Relaxed structures: Pd4Sn

One point defect at a time was put into Pd4Sn: Pd vacancy (13-fold site); Pd vacancy (12-fold site); Pd-on-Sn antisite. The perfect cell has 30 atoms. Its lattice was held, and the atoms relaxed.

Pd4Sn (Fdd2), relaxed in PBEsol:
{"group": "Fdd2", "cell": {"a": 9.568, "b": 13.495, "c": 4.85}, "sites": [["Pd", "16b", 0.0238, 0.199, 0.0006], ["Pd", "16b", 0.0314, 0.0991, 0.5166], ["Sn", "8a", 0, 0, 0.0373]]}

A neutral Pd vacancy (13-fold site) in Pd4Sn (Fdd2), 30-atom cell, relaxed in r2SCAN:
29
Lattice="4.8287 -6.7983 0 -4.8287 -6.7983 0 4.8287 0 -7.3193" pbc="T T T"
Pd 5.03 -2.651 -7.316
Pd 2.726 -8.92 -6.17
Sn 2.625 -3.472 -6.18
Pd 7.544 -7.533 -6.122
Pd 2.197 -6.175 -6.094
Pd 6.808 -4.791 -6.074
Sn 4.896 -6.732 -5.06
Pd 5.122 -9.501 -4.954
Pd -0.295 -5.487 -5.019
Pd 0.336 -8.231 -4.903
Sn 2.329 -10.194 -3.811
Pd 2.111 -4.74 -3.78
Pd 2.682 -7.49 -3.679
Pd 2.712 -2.044 -3.734
Pd 2.264 -12.897 -3.614
Pd 4.544 -5.4 -2.677
Sn 0.04 -6.788 -2.618
Pd 5.123 -8.133 -2.543
Pd -0.282 -4.101 -2.488
Pd 0.178 -9.493 -2.407
Sn 2.328 -3.401 -1.421
Pd 2.683 -8.873 -1.3
Pd 2.039 -11.544 -1.228
Pd -2.172 -7.517 -1.213
Pd 2.216 -6.069 -1.218
Sn 4.843 -6.736 -0.257
Pd 0.31 -8.083 -0.063
Pd -0.344 -5.392 -0.053
Pd -0.343 -10.868 -0.036

A neutral Pd vacancy (13-fold site) in Pd4Sn (Fdd2), 30-atom cell, relaxed in PBEsol:
29
Lattice="4.7839 -6.7477 0 -4.7839 -6.7477 0 4.7839 0 -7.2757" pbc="T T T"
Pd 2.71 -8.844 -6.136
Pd 7.452 -7.469 -6.066
Pd 2.168 -6.128 -6.057
Pd 6.756 -4.753 -6.065
Sn 2.622 -3.448 -6.136
Sn 4.82 -6.66 -5.033
Pd -0.304 -5.436 -4.982
Pd 5.077 -9.427 -4.912
Pd 0.322 -8.174 -4.895
Sn 2.306 -10.127 -3.803
Pd 2.086 -4.714 -3.757
Pd 2.687 -2.029 -3.702
Pd 2.223 -12.814 -3.597
Pd 2.637 -7.436 -3.647
Sn 0.026 -6.734 -2.612
Pd 4.494 -5.349 -2.643
Pd 5.068 -8.064 -2.535
Pd -0.272 -4.048 -2.473
Pd 0.188 -9.419 -2.386
Sn 2.342 -3.393 -1.411
Pd 2.666 -8.806 -1.28
Pd 2.033 -11.459 -1.24
Pd -2.163 -7.457 -1.201
Pd 2.192 -6.049 -1.206
Sn 4.785 -6.694 -0.247
Pd 0.306 -8.029 -0.062
Pd -0.339 -5.361 -0.08
Pd -0.295 -10.775 -0.013
Pd 0.223 -2.649 -0.01

A neutral Pd vacancy (12-fold site) in Pd4Sn (Fdd2), 30-atom cell, relaxed in r2SCAN:
29
Lattice="4.8287 -6.7983 0 -4.8287 -6.7983 0 4.8287 0 -7.3193" pbc="T T T"
Pd 4.878 -2.717 -7.279
Pd 2.626 -8.901 -6.258
Sn 2.238 -3.393 -6.255
Pd 7.602 -7.518 -6.171
Pd 6.821 -4.812 -6.171
Pd 2.562 -6.097 -6.117
Pd -0.182 -5.448 -5.066
Sn 5.008 -6.715 -5.04
Pd 4.909 -9.432 -4.872
Pd 0.327 -8.157 -4.884
Pd 4.471 -4.08 -4.906
Sn 2.268 -10.19 -3.845
Pd 2.617 -2.077 -3.798
Pd 2.382 -12.876 -3.655
Pd 2.757 -7.523 -3.715
Pd 2.087 -4.798 -3.683
Sn 0.142 -6.752 -2.587
Pd 4.626 -5.465 -2.563
Pd 0.073 -9.459 -2.412
Pd 5.118 -8.179 -2.427
Pd -0.344 -4.139 -2.428
Pd 2.597 -8.91 -1.351
Sn 2.224 -3.412 -1.391
Pd -2.105 -7.54 -1.301
Pd 2.106 -11.607 -1.206
Pd 2.343 -6.13 -1.221
Pd -0.346 -10.846 -0.061
Sn -4.603 -6.768 -0.124
Pd 0.296 -7.956 -0.043

A neutral Pd vacancy (12-fold site) in Pd4Sn (Fdd2), 30-atom cell, relaxed in PBEsol:
29
Lattice="4.7839 -6.7477 0 -4.7839 -6.7477 0 4.7839 0 -7.2757" pbc="T T T"
Pd 4.83 -2.711 -7.229
Pd 2.604 -8.825 -6.224
Sn 2.207 -3.365 -6.224
Pd 7.531 -7.453 -6.126
Pd 2.531 -6.052 -6.08
Pd 6.761 -4.772 -6.138
Sn 4.966 -6.663 -5.024
Pd -0.188 -5.406 -5.032
Pd 0.323 -8.098 -4.857
Pd 4.425 -4.039 -4.868
Pd 4.853 -9.372 -4.829
Sn 2.241 -10.115 -3.827
Pd 2.594 -2.059 -3.777
Pd 2.733 -7.457 -3.693
Pd 2.066 -4.764 -3.665
Pd 2.36 -12.791 -3.627
Sn 0.149 -6.699 -2.567
Pd 4.582 -5.421 -2.553
Pd 0.068 -9.397 -2.392
Pd 5.072 -8.117 -2.417
Pd -0.34 -4.096 -2.411
Sn 2.203 -3.388 -1.386
Pd 2.581 -8.837 -1.349
Pd -2.082 -7.477 -1.29
Pd 2.087 -11.517 -1.211
Pd 2.338 -6.092 -1.206
Pd -0.343 -10.763 -0.054
Sn -4.557 -6.722 -0.125
Pd 0.3 -7.926 -0.046

A neutral Pd-on-Sn antisite in Pd4Sn (Fdd2), 30-atom cell, relaxed in r2SCAN:
30
Lattice="4.8287 -6.7983 0 -4.8287 -6.7983 0 4.8287 0 -7.3193" pbc="T T T"
Sn 2.414 -3.399 -6.291
Pd 2.713 -8.85 -6.154
Pd 6.945 -4.747 -6.154
Pd 7.451 -7.514 -6.108
Pd 2.206 -6.082 -6.108
Sn 4.829 -6.798 -5.07
Pd 0.285 -8.13 -4.958
Pd -0.285 -5.466 -4.958
Pd 5.088 -9.505 -4.901
Pd 4.569 -4.092 -4.901
Sn 2.414 -10.197 -3.829
Pd 2.203 -12.932 -3.668
Pd 2.625 -7.463 -3.668
Pd 2.082 -4.755 -3.709
Pd 2.747 -2.043 -3.709
Pd 0 -6.798 -2.579
Pd 0.24 -9.522 -2.463
Pd 5.115 -8.137 -2.537
Pd 4.543 -5.46 -2.537
Pd -0.24 -4.074 -2.463
Sn 2.414 -3.399 -1.39
Pd 2.132 -11.551 -1.306
Pd 2.697 -8.844 -1.306
Pd -2.232 -7.499 -1.204
Pd 2.232 -6.097 -1.204
Sn 4.829 -6.798 -0.168
Pd 0.272 -8.13 -0.109
Pd -0.272 -5.467 -0.109
Pd -0.228 -10.9 -0.016
Pd 0.228 -2.696 -0.016

A neutral Pd-on-Sn antisite in Pd4Sn (Fdd2), 30-atom cell, relaxed in PBEsol:
30
Lattice="4.7839 -6.7477 0 -4.7839 -6.7477 0 4.7839 0 -7.2757" pbc="T T T"
Sn 2.392 -3.374 -6.254
Pd 2.684 -8.78 -6.126
Pd 7.378 -7.45 -6.07
Pd 2.19 -6.046 -6.07
Pd 6.884 -4.715 -6.126
Sn 4.784 -6.748 -5.04
Pd 5.03 -9.441 -4.863
Pd 0.28 -8.071 -4.925
Pd -0.28 -5.425 -4.925
Pd 4.538 -4.055 -4.863
Sn 2.392 -10.122 -3.81
Pd 2.066 -4.723 -3.694
Pd 2.718 -2.024 -3.694
Pd 2.192 -12.841 -3.639
Pd 2.592 -7.402 -3.639
Pd 0 -6.748 -2.568
Pd 5.068 -8.08 -2.523
Pd 4.499 -5.415 -2.523
Pd 0.228 -9.45 -2.441
Pd -0.228 -4.045 -2.441
Sn 2.392 -3.374 -1.385
Pd 2.112 -11.466 -1.304
Pd 2.672 -8.777 -1.304
Pd -2.205 -7.435 -1.199
Pd 2.205 -6.061 -1.199
Sn 4.784 -6.748 -0.172
Pd 0.269 -8.07 -0.114
Pd -0.269 -5.425 -0.114
Pd -0.219 -10.812 -0.007
Pd 0.219 -2.683 -0.007
